Relaxed structures: Mg3ZnO4

In Mg3ZnO4, one Zn atom in 8 was replaced by Li or Al. All runs used one cell of 64 atoms, in which the atoms and the lattice relaxed.

Li substituting for Zn in Mg3ZnO4 (Pm-3m), 1 in 8, spin-polarized, relaxed in PBEsol (VASP):
{"group": "Pm-3m", "cell": {"a": 8.437}, "sites": [["Li", "1a", 0, 0, 0], ["Mg", "12i", 0, 0.2473, 0.2473], ["Mg", "12j", 0.2495, 0.2495, 0.5], ["O", "6e", 0, 0, 0.2549], ["O", "6f", 0.2509, 0.5, 0.5], ["O", "8g", 0.2504, 0.2504, 0.2504], ["O", "12h", 0, 0.252, 0.5], ["Zn", "1b", 0.5, 0.5, 0.5], ["Zn", "3c", 0, 0.5, 0.5], ["Zn", "3d", 0, 0, 0.5]]}

Al substituting for Zn in Mg3ZnO4 (Pm-3m), 1 in 8, relaxed in PBEsol (VASP):
{"group": "Pm-3m", "cell": {"a": 8.469}, "sites": [["Al", "1a", 0, 0, 0], ["Mg", "12i", 0, 0.2503, 0.2503], ["Mg", "12j", 0.2503, 0.2503, 0.5], ["O", "6e", 0, 0, 0.2304], ["O", "6f", 0.2484, 0.5, 0.5], ["O", "8g", 0.2497, 0.2497, 0.2497], ["O", "12h", 0, 0.2462, 0.5], ["Zn", "1b", 0.5, 0.5, 0.5], ["Zn", "3c", 0, 0.5, 0.5], ["Zn", "3d", 0, 0, 0.5]]}
